Hexagonal Na2TaVS4 from first principles

The starting structure is a calculated one from the Open Quantum Materials Database.

Method
PBEsol: plane-wave DFT (VASP), gave the structure
PET-MAD-S 1.6: machine-learned potential, relaxed for itself
r2SCAN: meta-GGA DFT (GPAW), relaxed for itself
mBEEF: meta-GGA DFT (VASP), relaxed for itself

Computing times, on virtual CPUs of a shared Intel Xeon server
Method | k-points | One run
PBEsol (VASP) | 9×9×2 | not given
r2SCAN (GPAW) | 9×9×2 | 3.1 min on 2 CPUs
r2SCAN (VASP) | 9×9×2 | not given
mBEEF (VASP) | 9×9×2 | not given
PET-MAD-S 1.6 | n/a | under 1 s on 1 CPU
PBEsol+DMFT (w2dynamics) | 14×14×4 | not given
One run is the wall time to compute the 8-atom cell from scratch, at fixed geometry with those k-points, plus any analysis of its bands, orbitals and charges, which differs between methods. DMFT's k-points and times are for primitive cells, which can have fewer atoms, and one run covers its bands and all the iterations of its loop.

The formation energy's elemental references include the S8 molecule. mBEEF is a meta-GGA that was fitted to molecules, solids and adsorption together. mBEEF typically makes a semiconductor's gap 0.5 eV too narrow.

Structure
The crystal is hexagonal, P-6m2 (No. 187), with a = 3.308 Å, c = 14.096 Å. Its sites are Na 2g (0, 0, 0.2545); S 2h (1/3, 2/3, 0.1111), 2i (2/3, 1/3, 0.3989); V 1b (0, 0, 1/2); Ta 1a (0, 0, 0).

Stability
At 0 K, PBEsol finds no imaginary vibration at the zone centre.

Properties
Property | PBEsol | PET-MAD-S 1.6 | r2SCAN | mBEEF
Band gap (eV) | 0.27 | n/a | 0.18 | 0.08
Formation energy (eV/atom) | −1.191 | −1.312 | n/a | −1.186
Volume per atom (Å³) | 16.70 | 17.06 | 17.13 | 16.80
Bulk modulus (GPa) | 84 | 75 | 84 | n/a
Shear modulus (GPa) | 55 | 55 | 57 | n/a
Debye temperature from elasticity (K) | 425 | 427 | 434 | n/a
Highest TO phonon at Γ (cm⁻¹) | 446 | 429 | 431 | n/a

The PBEsol gap is so narrow that the bands may be crossed or inverted. The hybrid sX-LDA in the program VASP has no result, as it failed a test of convergence. Dynamical mean-field theory (PBEsol+DMFT in w2dynamics; U = 4.9 eV and J = 0.64 eV on V d; a static U of 3 eV on S p) describes the paramagnet at 600 K. Such results depend on U and J, and some true Mott insulators stay metals. The paramagnet is a semimetal, or has a gap too narrow to survive at this temperature. It has no large unscreened d moment.